Relaxed structures: Ca2NiWO6

In Ca2NiWO6, one O atom in 24 (site 3 of 3) was replaced by N or S. All runs used one cell of 40 atoms, in which the atoms and the lattice relaxed.

N substituting for O (site 3 of 3) in Ca2NiWO6 (P21/c), 1 in 24, spin-polarized, relaxed in HSE06:
40
Lattice="5.395 5.5309 -0.0064 -5.3954 5.5312 0.0041 -5.3693 -0.0015 7.6273" pbc="T T T"
W -2.677 2.783 0.032
Ni 0.006 5.524 0.009
Ni -0.002 11.059 0
O 3.732 4.341 0.299
O -1.122 7.226 0.285
O -1.162 1.686 0.355
O -1.669 4.337 0.397
O -3.121 8.16 1.815
O -3.149 2.622 1.928
Ca 0.042 3.018 1.854
Ca 2.747 5.769 1.885
Ca -2.648 5.881 1.887
Ca -0.09 8.573 1.86
O -4.936 5.395 1.988
O 0.461 5.379 1.986
O -1.044 1.579 3.462
O -1.551 4.44 3.507
O -1.024 7.095 3.455
O -1.524 9.984 3.497
Ni -2.687 2.756 3.818
W -5.385 5.531 3.814
W -0.006 5.523 3.813
Ni -2.684 8.309 3.791
O -3.837 1.099 4.134
O -3.858 6.634 4.147
O -4.321 3.962 4.166
O -4.341 9.514 4.2
Ca -5.296 2.492 5.737
N -2.325 2.824 5.653
Ca -8.133 5.287 5.719
Ca -2.744 5.295 5.723
O -5.83 5.652 5.656
O -0.452 5.692 5.651
Ca -5.277 7.992 5.757
O -2.212 8.446 5.82
O -4.244 3.833 7.324
O -9.11 6.681 7.318
O -3.695 6.732 7.315
O -4.216 9.353 7.346
W -2.639 2.756 7.469

N substituting for O (site 3 of 3) in Ca2NiWO6 (P21/c), 1 in 24, spin-polarized, relaxed in PBEsol:
40
Lattice="5.3513 5.5019 -0.0001 -5.3503 5.5009 -0.0003 -5.3176 -0.0007 7.5748" pbc="T T T"
W -2.663 2.764 0.029
Ni 0.005 5.497 0.004
Ni -0.002 10.998 0.004
O -1.128 1.666 0.345
O 3.713 4.339 0.326
O -1.091 7.172 0.308
O -1.643 4.335 0.378
Ca 0.039 3.022 1.837
O -3.136 2.613 1.909
O -4.882 5.36 1.946
O 0.461 5.367 1.946
Ca 2.732 5.751 1.885
Ca -2.613 5.863 1.874
O -3.089 8.129 1.852
Ca -0.104 8.544 1.855
O -1.033 1.586 3.416
O -1.023 7.083 3.446
O -1.557 4.417 3.466
O -1.534 9.921 3.474
Ni -2.653 2.746 3.795
W -5.336 5.502 3.784
W 0.002 5.495 3.789
Ni -2.656 8.264 3.777
O -3.777 1.088 4.109
O -4.282 3.921 4.148
O -3.794 6.607 4.118
O -4.293 9.433 4.159
N -2.283 2.807 5.612
O -5.783 5.626 5.638
O -0.442 5.645 5.642
Ca -5.246 2.462 5.708
Ca -8.065 5.242 5.686
Ca -2.72 5.249 5.68
Ca -5.222 7.941 5.717
O -2.186 8.396 5.745
O -3.672 6.675 7.248
O -4.224 3.82 7.282
O -9.036 6.631 7.279
O -4.199 9.32 7.278
W -2.602 2.744 7.421

N substituting for O (site 3 of 3) in Ca2NiWO6 (P21/c), 1 in 24, spin-polarized, relaxed in r2SCAN:
40
Lattice="5.386 5.5237 -0.0038 -5.3862 5.5239 0.0022 -5.357 -0.001 7.6197" pbc="T T T"
W -2.677 2.777 0.031
Ni 0.004 5.518 0.006
Ni -0.003 11.043 0.002
O -1.148 1.678 0.348
O 3.734 4.346 0.311
O -1.114 7.205 0.3
O -1.66 4.342 0.382
O -3.106 8.164 1.846
O -3.15 2.623 1.921
Ca 0.041 3.023 1.852
Ca 2.743 5.762 1.889
Ca -2.638 5.879 1.885
Ca -0.099 8.568 1.864
O -4.925 5.387 1.972
O 0.457 5.385 1.97
O -1.041 1.585 3.448
O -1.558 4.435 3.492
O -1.027 7.101 3.466
O -1.534 9.966 3.497
Ni -2.675 2.756 3.814
W -5.374 5.523 3.808
W -0.002 5.517 3.809
Ni -2.678 8.297 3.795
O -3.816 1.093 4.129
O -3.836 6.63 4.14
O -4.313 3.946 4.162
O -4.329 9.484 4.183
Ca -5.289 2.483 5.736
N -2.306 2.82 5.653
Ca -8.119 5.272 5.719
Ca -2.737 5.283 5.715
O -5.818 5.645 5.66
O -0.444 5.672 5.66
Ca -5.261 7.979 5.748
O -2.211 8.428 5.794
O -4.243 3.834 7.322
O -9.098 6.667 7.322
O -3.695 6.712 7.302
O -4.218 9.351 7.329
W -2.627 2.754 7.461

N substituting for O (site 3 of 3) in Ca2NiWO6 (P21/c), 1 in 24, spin-polarized, relaxed in r2SCAN+rVV10:
40
Lattice="5.3688 5.5052 -0.0027 -5.3683 5.5047 0.0017 -5.3384 -0.0009 7.5974" pbc="T T T"
W -2.669 2.767 0.03
Ni 0.004 5.499 0.006
Ni -0.003 11.005 0.003
O -1.14 1.671 0.348
O 3.723 4.336 0.311
O -1.105 7.179 0.302
O -1.653 4.332 0.38
Ca 0.04 3.013 1.849
O -3.095 8.141 1.842
O -3.142 2.615 1.917
Ca 2.734 5.742 1.885
Ca -2.627 5.858 1.881
Ca -0.098 8.539 1.861
O -4.906 5.369 1.962
O 0.456 5.37 1.962
O -1.037 1.584 3.437
O -1.557 4.419 3.479
O -1.023 7.082 3.459
O -1.532 9.932 3.487
Ni -2.665 2.746 3.803
W -5.356 5.504 3.796
W -0.001 5.499 3.799
Ni -2.668 8.269 3.786
O -3.798 1.089 4.116
O -4.298 3.927 4.148
O -3.817 6.608 4.128
O -4.314 9.446 4.17
N -2.295 2.808 5.634
O -5.799 5.624 5.646
O -0.443 5.651 5.647
Ca -5.271 2.475 5.72
Ca -8.091 5.253 5.704
Ca -2.727 5.264 5.699
Ca -5.243 7.953 5.731
O -2.2 8.397 5.774
O -4.232 3.822 7.299
O -9.067 6.64 7.303
O -3.683 6.685 7.281
O -4.206 9.321 7.305
W -2.616 2.745 7.441

S substituting for O (site 3 of 3) in Ca2NiWO6 (P21/c), 1 in 24, spin-polarized, relaxed in HSE06:
40
Lattice="5.4221 5.514 -0.0162 -5.4386 5.5299 0.0096 -5.4157 0.0034 7.9235" pbc="T T T"
Ni -5.447 5.514 0.049
Ni -0.017 5.562 0.043
W -2.8 8.282 0.246
O -1.197 1.672 0.31
O -1.653 4.332 0.369
O 3.727 4.286 0.475
O -1.285 7.162 0.539
O -3.189 2.636 1.819
Ca -0.141 3.077 1.956
Ca -2.694 5.765 2.046
Ca 2.745 5.805 2.008
O -3.292 8.152 2.029
Ca -0.048 8.521 2.003
O -4.962 5.319 2.074
O 0.466 5.395 2.058
O -1.024 1.501 3.426
O -1.517 4.436 3.499
O -1.078 7.08 3.59
O -1.602 9.971 3.633
Ni -2.78 2.789 3.764
W -5.469 5.506 3.933
W -0.009 5.527 3.935
Ni -2.71 8.294 3.987
O -3.882 1.08 4.165
O -4.454 3.903 4.209
O -3.877 6.571 4.294
O -4.39 9.516 4.338
O -5.848 5.628 5.806
O -0.432 5.724 5.798
S -2.112 2.768 5.877
Ca -8.201 5.387 5.933
Ca -4.994 7.948 5.901
Ca -5.311 2.542 5.957
Ca -2.734 5.385 5.958
O -2.272 8.419 6.027
O -3.773 6.735 7.537
O -4.224 9.394 7.563
O -4.27 3.835 7.682
O -9.233 6.73 7.688
W -8.107 2.809 7.918

S substituting for O (site 3 of 3) in Ca2NiWO6 (P21/c), 1 in 24, spin-polarized, relaxed in PBEsol:
40
Lattice="5.3807 5.4841 0.0002 -5.3972 5.5001 0.0009 -5.3563 0.0089 7.8219" pbc="T T T"
W -2.668 2.793 0.001
Ni -0.021 5.537 0.037
Ni -0.035 10.972 0.036
W -2.772 8.243 0.205
O -1.15 1.668 0.313
O -1.631 4.34 0.368
O 3.713 4.293 0.467
O -1.242 7.115 0.518
O -3.177 2.623 1.821
Ca -0.126 3.077 1.932
O -4.907 5.289 2.02
O 0.469 5.376 2.018
Ca -2.662 5.76 2.019
Ca 2.732 5.785 1.992
O -3.253 8.115 2.017
Ca -0.055 8.492 1.967
O -1.021 1.516 3.381
O -1.53 4.406 3.468
O -1.066 7.07 3.554
O -1.599 9.91 3.593
Ni -2.758 2.776 3.735
W -5.418 5.482 3.884
W -0.009 5.499 3.902
Ni -2.683 8.254 3.935
O -3.822 1.082 4.137
O -4.394 3.869 4.183
O -3.81 6.542 4.237
O -4.34 9.446 4.279
S -2.057 2.725 5.776
O -5.796 5.611 5.766
O -0.441 5.681 5.773
Ca -4.913 7.891 5.841
Ca -5.276 2.507 5.894
Ca -8.131 5.337 5.864
Ca -2.725 5.316 5.891
O -2.241 8.383 5.93
O -3.719 6.678 7.458
O -4.201 9.361 7.475
O -4.238 3.843 7.556
O -9.167 6.682 7.571

S substituting for O (site 3 of 3) in Ca2NiWO6 (P21/c), 1 in 24, spin-polarized, relaxed in r2SCAN:
40
Lattice="5.4132 5.5077 -0.0082 -5.4292 5.5231 0.0074 -5.3992 0.0073 7.8934" pbc="T T T"
Ni -0.02 5.555 0.039
Ni -0.03 11.017 0.032
W -2.79 8.274 0.229
O -1.175 1.674 0.31
O -1.65 4.346 0.361
O 3.728 4.3 0.47
O -1.263 7.15 0.534
O -3.182 2.64 1.828
Ca -0.13 3.079 1.95
O 0.464 5.397 2.043
Ca -2.687 5.77 2.035
Ca 2.744 5.802 2.002
O -3.274 8.15 2.032
Ca -0.049 8.518 1.992
O -4.953 5.318 2.052
O -1.025 1.513 3.417
O -1.527 4.431 3.492
O -1.074 7.089 3.589
O -1.606 9.956 3.627
Ni -2.769 2.785 3.758
W -5.454 5.501 3.918
W -0.007 5.523 3.927
Ni -2.705 8.286 3.973
O -3.857 1.08 4.153
O -4.436 3.889 4.194
O -3.852 6.565 4.277
O -4.378 9.491 4.32
S -2.099 2.759 5.846
O -5.831 5.618 5.804
O -0.426 5.714 5.803
Ca -5.312 2.538 5.938
Ca -8.186 5.366 5.915
Ca -2.725 5.374 5.946
Ca -4.972 7.928 5.889
O -2.269 8.408 5.995
O -3.757 6.716 7.529
O -4.228 9.39 7.542
O -4.269 3.842 7.649
O -9.215 6.712 7.664
W -8.086 2.81 7.893

S substituting for O (site 3 of 3) in Ca2NiWO6 (P21/c), 1 in 24, spin-polarized, relaxed in r2SCAN+rVV10:
40
Lattice="5.3957 5.4898 -0.0056 -5.4105 5.5041 0.0065 -5.3786 0.008 7.8642" pbc="T T T"
Ni -0.02 5.537 0.036
Ni -0.031 10.98 0.03
W -2.779 8.247 0.225
O -1.163 1.672 0.31
O -1.646 4.34 0.357
O 3.716 4.294 0.466
O -1.25 7.127 0.532
O -3.171 2.634 1.824
Ca -0.127 3.07 1.944
O -4.937 5.304 2.04
O 0.462 5.382 2.033
Ca -2.678 5.752 2.025
Ca 2.734 5.784 1.995
O -3.261 8.126 2.029
Ca -0.048 8.491 1.984
O -1.023 1.516 3.408
O -1.528 4.418 3.483
O -1.067 7.073 3.582
O -1.604 9.925 3.616
Ni -2.756 2.775 3.744
W -5.434 5.483 3.903
W -0.006 5.505 3.915
Ni -2.695 8.259 3.96
O -3.836 1.074 4.139
O -4.418 3.871 4.178
O -3.832 6.543 4.26
O -4.364 9.452 4.303
S -2.087 2.744 5.824
O -5.807 5.596 5.79
O -0.422 5.694 5.791
Ca -5.293 2.53 5.915
Ca -8.157 5.346 5.895
Ca -2.715 5.349 5.924
Ca -4.951 7.897 5.872
O -2.259 8.379 5.969
O -3.736 6.687 7.508
O -4.218 9.357 7.517
O -4.257 3.832 7.618
O -9.18 6.685 7.637
W -8.055 2.802 7.864
